Relaxed structures: Fe3Al

One point defect at a time was put into Fe3Al: Al-on-Fe antisite (next to 8 Fe); H interstitial; O interstitial. The perfect cell has 32 atoms. Its lattice was held, and the atoms relaxed.

A neutral Al-on-Fe antisite (next to 8 Fe) in Fe3Al (Fm-3m), 32-atom cell, spin-polarized, relaxed in r2SCAN:
{"group": "Fm-3m", "cell": {"a": 11.564}, "sites": [["Al", "4a", 0, 0, 0], ["Al", "8c", 0.25, 0.25, 0.25], ["Al", "24e", 0, 0, 0.2523], ["Fe", "4b", 0, 0, 0.5], ["Fe", "24d", 0, 0.25, 0.25], ["Fe", "32f", 0.1245, 0.1245, 0.1245], ["Fe", "32f", 0.1251, 0.1251, 0.3749]]}

A neutral Al-on-Fe antisite (next to 8 Fe) in Fe3Al (Fm-3m), 32-atom cell, spin-polarized, relaxed in PBEsol:
{"group": "Fm-3m", "cell": {"a": 11.323}, "sites": [["Al", "4a", 0, 0, 0], ["Al", "8c", 0.25, 0.25, 0.25], ["Al", "24e", 0, 0, 0.2512], ["Fe", "4b", 0, 0, 0.5], ["Fe", "24d", 0, 0.25, 0.25], ["Fe", "32f", 0.1252, 0.1252, 0.3748], ["Fe", "32f", 0.1258, 0.1258, 0.1258]]}

A neutral H interstitial in Fe3Al (Fm-3m), 32-atom cell, spin-polarized, relaxed in r2SCAN:
33
Lattice="4.0886 4.0886 5.7822 4.0886 -4.0886 5.7822 8.1773 0 0" pbc="T T T"
Fe 2.052 -0.002 1.428
Fe 6.122 0.036 1.44
Al 4.083 -0.006 2.893
Al 8.17 -0.003 2.862
H 11.036 -1.23 4.051
Fe 4.19 -2.105 4.339
Fe 8.184 -2.046 4.318
Fe 6.131 0.004 4.322
Fe 10.161 0.102 4.339
Fe 4.093 2.043 4.322
Fe 8.19 2.047 4.324
Al 6.174 -2.029 5.8
Al 10.238 -2.028 5.752
Fe 4.104 0.016 5.781
Fe 8.173 0.001 5.777
Al 6.133 2.044 5.769
Al 10.237 2.086 5.8
Fe 4.089 4.084 5.777
Fe 8.213 -2.056 7.222
Fe 12.268 -2.036 7.207
Fe 6.133 0.011 7.212
Fe 10.23 0.002 7.207
Fe 12.277 2.044 7.212
Fe 8.175 2.052 7.21
Fe 6.143 -2.028 8.647
Al 8.174 -0.007 8.644
Fe 6.11 2.021 8.618
Fe 10.238 2.054 8.647
Fe 10.23 -2.036 8.663
Al 12.273 0.007 8.65
Fe 10.224 0.012 10.106
Fe 14.308 0.007 10.1
Fe 12.273 0.007 11.552

A neutral H interstitial in Fe3Al (Fm-3m), 32-atom cell, spin-polarized, relaxed in PBEsol:
33
Lattice="4.0033 4.0033 5.6615 4.0033 -4.0033 5.6615 8.0066 0 0" pbc="T T T"
Fe 2.009 0.003 1.402
Fe 6.009 0.015 1.407
Al 4.019 0.016 2.819
Al 8.002 0.003 2.809
H 2.806 -1.197 3.939
Fe 4.089 -2.055 4.248
Fe 8.014 -1.998 4.233
Fe 6.011 0.003 4.236
Fe 9.955 0.086 4.248
Fe 4.006 2.007 4.236
Fe 8.018 2.005 4.236
Al 6.013 2.01 5.639
Al 6.036 -1.997 5.666
Al 10.015 -1.995 5.661
Fe 4.013 0.01 5.655
Fe 8.002 0.004 5.658
Al 10.013 2.033 5.666
Fe 4.007 3.999 5.658
Fe 8.021 -1.998 7.068
Fe 12.019 -1.995 7.062
Fe 6.001 0.006 7.057
Fe 10.015 0.009 7.062
Fe 8.01 2.009 7.064
Fe 12.015 1.998 7.057
Fe 5.97 1.967 8.423
Fe 6.013 -1.985 8.47
Fe 10.018 -1.992 8.485
Al 8.01 -0.004 8.471
Al 12.009 -0.001 8.483
Fe 10.025 2.01 8.47
Fe 10.012 0.011 9.897
Fe 14.016 0.007 9.894
Fe 12.016 0.006 11.311

A neutral O interstitial in Fe3Al (Fm-3m), 32-atom cell, spin-polarized, relaxed in r2SCAN:
{"group": "I4mm", "cell": {"a": 8.177, "c": 11.564}, "sites": [["Al", "2a", 0, 0, 0.252], ["Al", "2a", 0, 0, 0.7882], ["Al", "4b", 0, 0.5, 0.2486], ["Al", "8c", 0.2496, 0.2496, 0.0018], ["Fe", "2a", 0, 0, 0.0073], ["Fe", "2a", 0, 0, 0.4726], ["Fe", "4b", 0, 0.5, 0.0076], ["Fe", "8c", 0.2494, 0.2494, 0.2543], ["Fe", "8d", 0, 0.2464, 0.6297], ["Fe", "8d", 0, 0.2481, 0.1281], ["Fe", "8d", 0, 0.2558, 0.3754], ["Fe", "8d", 0, 0.259, 0.8812], ["O", "2a", 0, 0, 0.6356]]}

A neutral O interstitial in Fe3Al (Fm-3m), 32-atom cell, spin-polarized, relaxed in PBEsol:
{"group": "I4mm", "cell": {"a": 8.007, "c": 11.323}, "sites": [["Al", "2a", 0, 0, 0.2901], ["Al", "2a", 0, 0, 0.7518], ["Al", "4b", 0, 0.5, 0.2477], ["Al", "8c", 0.2487, 0.2487, 0.5024], ["Fe", "2a", 0, 0, 0.5083], ["Fe", "2a", 0, 0, 0.9739], ["Fe", "4b", 0, 0.5, 0.0086], ["Fe", "8c", 0.2493, 0.2493, 0.7543], ["Fe", "8d", 0, 0.2458, 0.1277], ["Fe", "8d", 0, 0.2486, 0.6283], ["Fe", "8d", 0, 0.2577, 0.8755], ["Fe", "8d", 0, 0.2603, 0.3813], ["O", "2a", 0, 0, 0.1351]]}
